Relaxed structures: LiCrS2

A uniaxial stress strained LiCrS2 along [001]. Positive strain is tensile. The atoms and the rest of the lattice relaxed, so that the only stress is the imposed one.

LiCrS2 (C2/m), -0.5% uniaxial strain along [001], spin-polarized, relaxed in PBEsol (VASP):
{"group": "C2/m", "cell": {"a": 5.825, "b": 3.445, "c": 5.928, "beta": 90.44}, "sites": [["Cr", "2a", 0, 0, 0], ["Li", "2c", 0, 0, 0.5], ["S", "4i", 0.1644, 0.5, 0.2257]]}

LiCrS2 (C2/m), +0.5% uniaxial strain along [001], spin-polarized, relaxed in PBEsol (VASP):
{"group": "C2/m", "cell": {"a": 5.812, "b": 3.44, "c": 5.987, "beta": 90.47}, "sites": [["Cr", "2a", 0, 0, 0], ["Li", "2c", 0, 0, 0.5], ["S", "4i", 0.1644, 0.5, 0.2245]]}

LiCrS2 (C2/m), +1% uniaxial strain along [001], spin-polarized, relaxed in PBEsol (VASP):
{"group": "C2/m", "cell": {"a": 5.807, "b": 3.438, "c": 6.017, "beta": 90.48}, "sites": [["Cr", "2a", 0, 0, 0], ["Li", "2c", 0, 0, 0.5], ["S", "4i", 0.1644, 0.5, 0.2239]]}

LiCrS2 (C2/m), +1% uniaxial strain along [001], other dimensions held, spin-polarized, relaxed in PBEsol (VASP):
{"group": "C2/m", "cell": {"a": 5.818, "b": 3.442, "c": 6.017, "beta": 90.46}, "sites": [["Cr", "2a", 0, 0, 0], ["Li", "2c", 0, 0, 0.5], ["S", "4i", 0.1644, 0.5, 0.2237]]}
